Relaxed structures: Pb2SnS3

In Pb2SnS3, every Sn atom was replaced by Mg or Cd. Each began in the structure of Pb2SnS3, and the atoms and the lattice relaxed within its symmetry.

Pb2MgS3 (P-3m1), relaxed in PBEsol (VASP):
{"group": "P-3m1", "cell": {"a": 3.991, "c": 9.971}, "sites": [["Mg", "1b", 0, 0, 0.5], ["Pb", "2d", "1/3", "2/3", 0.1788], ["S", "1a", 0, 0, 0], ["S", "2d", "1/3", "2/3", 0.6366]]}

Pb2CdS3 (P-3m1), relaxed in PBEsol (VASP):
{"group": "P-3m1", "cell": {"a": 4.059, "c": 9.916}, "sites": [["Cd", "1b", 0, 0, 0.5], ["Pb", "2d", "1/3", "2/3", 0.1764], ["S", "1a", 0, 0, 0], ["S", "2d", "1/3", "2/3", 0.6442]]}
